Relaxed structures: Ti5Mn4Co

Films of Ti5Mn4Co with (110) faces were cut to different thicknesses. Each has the bulk's composition, and bare surfaces. The in-plane lattice was held at the bulk's, and all atoms relaxed.

The (110) surface of Ti5Mn4Co (P4/mmm), 4.2 Å film, spin-polarized, relaxed in r2SCAN (doubtful):
20
Lattice="14.9555 0 0 0 4.2344 0 0 0 15.0789" pbc="T T F"
Ti 3.057 2.117 6.247
Ti 11.898 2.117 6.247
Ti 0 2.117 6.252
Ti 6.075 2.117 6.378
Ti 8.881 2.117 6.378
Mn 1.527 0 6.675
Mn 4.52 0 6.67
Co 7.478 0 6.742
Mn 10.435 0 6.67
Mn 13.429 0 6.675
Co 7.478 2.117 8.337
Mn 1.527 2.117 8.404
Mn 4.52 2.117 8.409
Mn 10.435 2.117 8.409
Mn 13.429 2.117 8.404
Ti 6.075 0 8.701
Ti 8.881 0 8.701
Ti 0 0 8.827
Ti 3.057 0 8.832
Ti 11.898 0 8.832

The (110) surface of Ti5Mn4Co (P4/mmm), 4.2 Å film, spin-polarized, relaxed in PBEsol:
20
Lattice="14.6913 0 0 0 4.1579 0 0 0 15.0789" pbc="T T F"
Ti 0 2.079 6.437
Ti 2.973 2.079 6.422
Ti 5.933 2.079 6.421
Ti 8.759 2.079 6.421
Ti 11.719 2.079 6.422
Mn 1.492 0 6.748
Mn 13.199 0 6.748
Mn 4.458 0 6.763
Co 7.346 0 6.751
Mn 10.234 0 6.763
Mn 1.492 2.079 8.331
Mn 4.458 2.079 8.316
Co 7.346 2.079 8.328
Mn 10.234 2.079 8.316
Mn 13.199 2.079 8.331
Ti 0 0 8.642
Ti 2.973 0 8.656
Ti 5.933 0 8.658
Ti 8.759 0 8.658
Ti 11.719 0 8.656

The (110) surface of Ti5Mn4Co (P4/mmm), 6.2 Å film, spin-polarized, relaxed in r2SCAN (doubtful):
30
Lattice="14.9555 0 0 0 4.2344 0 0 0 17.1578" pbc="T T F"
Ti 0 2.117 6.295
Ti 3.027 2.117 6.299
Ti 11.929 2.117 6.299
Ti 6.052 2.117 6.391
Ti 8.904 2.117 6.391
Mn 1.524 0 6.499
Mn 4.547 0 6.476
Mn 10.409 0 6.476
Mn 13.431 0 6.499
Co 7.478 0 6.643
Ti 0 0 8.579
Ti 3.026 0 8.579
Ti 6.041 0 8.579
Ti 8.914 0 8.579
Ti 11.93 0 8.579
Mn 1.513 2.117 8.579
Mn 4.495 2.117 8.579
Co 7.478 2.117 8.579
Mn 10.46 2.117 8.579
Mn 13.442 2.117 8.579
Co 7.478 0 10.515
Mn 1.524 0 10.658
Mn 4.547 0 10.682
Mn 10.409 0 10.682
Mn 13.431 0 10.658
Ti 6.052 2.117 10.767
Ti 8.904 2.117 10.767
Ti 0 2.117 10.863
Ti 3.027 2.117 10.859
Ti 11.929 2.117 10.859

The (110) surface of Ti5Mn4Co (P4/mmm), 6.2 Å film, spin-polarized, relaxed in PBEsol (doubtful):
30
Lattice="14.6913 0 0 0 4.1579 0 0 0 17.1578" pbc="T T F"
Ti 0 2.079 6.467
Ti 2.984 2.079 6.467
Ti 5.895 2.079 6.472
Ti 8.796 2.079 6.472
Ti 11.708 2.079 6.467
Mn 1.484 0 6.605
Mn 4.423 0 6.58
Mn 10.268 0 6.58
Mn 13.207 0 6.605
Co 7.346 0 6.687
Ti 0 0 8.579
Ti 2.967 0 8.579
Ti 5.882 0 8.579
Ti 8.809 0 8.579
Ti 11.725 0 8.579
Mn 1.472 2.079 8.579
Mn 4.453 2.079 8.579
Co 7.346 2.079 8.579
Mn 10.238 2.079 8.579
Mn 13.219 2.079 8.579
Co 7.346 0 10.47
Mn 1.484 0 10.553
Mn 4.423 0 10.578
Mn 10.268 0 10.578
Mn 13.207 0 10.553
Ti 0 2.079 10.69
Ti 2.984 2.079 10.691
Ti 5.895 2.079 10.686
Ti 8.796 2.079 10.686
Ti 11.708 2.079 10.691

The (110) surface of Ti5Mn4Co (P4/mmm), 8.3 Å film, spin-polarized, relaxed in r2SCAN (doubtful):
40
Lattice="14.9555 0 0 0 4.2344 0 0 0 19.2368" pbc="T T F"
Ti 0 2.117 6.185
Ti 3.029 2.117 6.205
Ti 11.926 2.117 6.205
Mn 1.522 0 6.447
Mn 13.434 0 6.447
Ti 6.056 2.117 6.362
Ti 8.899 2.117 6.362
Mn 4.544 0 6.454
Mn 10.412 0 6.454
Co 7.478 0 6.662
Mn 1.501 2.117 8.425
Mn 4.477 2.117 8.44
Mn 10.479 2.117 8.44
Mn 13.454 2.117 8.425
Co 7.478 2.117 8.525
Ti 0 0 8.566
Ti 3.016 0 8.568
Ti 6.015 0 8.579
Ti 8.941 0 8.579
Ti 11.94 0 8.568
Co 7.478 0 10.712
Ti 0 2.117 10.671
Ti 3.016 2.117 10.668
Ti 6.015 2.117 10.658
Ti 8.941 2.117 10.658
Ti 11.94 2.117 10.668
Mn 1.501 0 10.812
Mn 4.477 0 10.796
Mn 10.479 0 10.796
Mn 13.454 0 10.812
Co 7.478 2.117 12.575
Mn 1.522 2.117 12.789
Mn 4.544 2.117 12.782
Mn 10.412 2.117 12.782
Mn 13.434 2.117 12.789
Ti 6.056 0 12.874
Ti 8.899 0 12.874
Ti 3.029 0 13.032
Ti 11.926 0 13.032
Ti 0 0 13.051

The (110) surface of Ti5Mn4Co (P4/mmm), 8.3 Å film, spin-polarized, relaxed in PBEsol:
40
Lattice="14.6913 0 0 0 4.1579 0 0 0 19.2368" pbc="T T F"
Ti 0 2.079 6.508
Ti 2.987 2.079 6.504
Ti 5.895 2.079 6.473
Ti 8.796 2.079 6.473
Ti 11.704 2.079 6.504
Mn 1.47 0 6.622
Mn 4.42 0 6.594
Mn 10.271 0 6.594
Mn 13.222 0 6.622
Co 7.346 0 6.716
Mn 1.479 2.079 8.527
Mn 4.454 2.079 8.525
Mn 10.237 2.079 8.525
Mn 13.213 2.079 8.527
Ti 0 0 8.609
Ti 2.961 0 8.607
Ti 5.872 0 8.59
Ti 8.819 0 8.59
Ti 11.73 0 8.607
Co 7.346 2.079 8.55
Ti 0 2.079 10.628
Ti 2.961 2.079 10.63
Ti 5.872 2.079 10.647
Ti 8.819 2.079 10.647
Ti 11.73 2.079 10.63
Mn 1.479 0 10.71
Mn 4.454 0 10.712
Co 7.346 0 10.686
Mn 10.237 0 10.712
Mn 13.213 0 10.71
Co 7.346 2.079 12.521
Mn 1.47 2.079 12.615
Mn 4.42 2.079 12.643
Mn 10.271 2.079 12.643
Mn 13.222 2.079 12.615
Ti 0 0 12.729
Ti 2.987 0 12.733
Ti 11.704 0 12.733
Ti 5.895 0 12.763
Ti 8.796 0 12.763
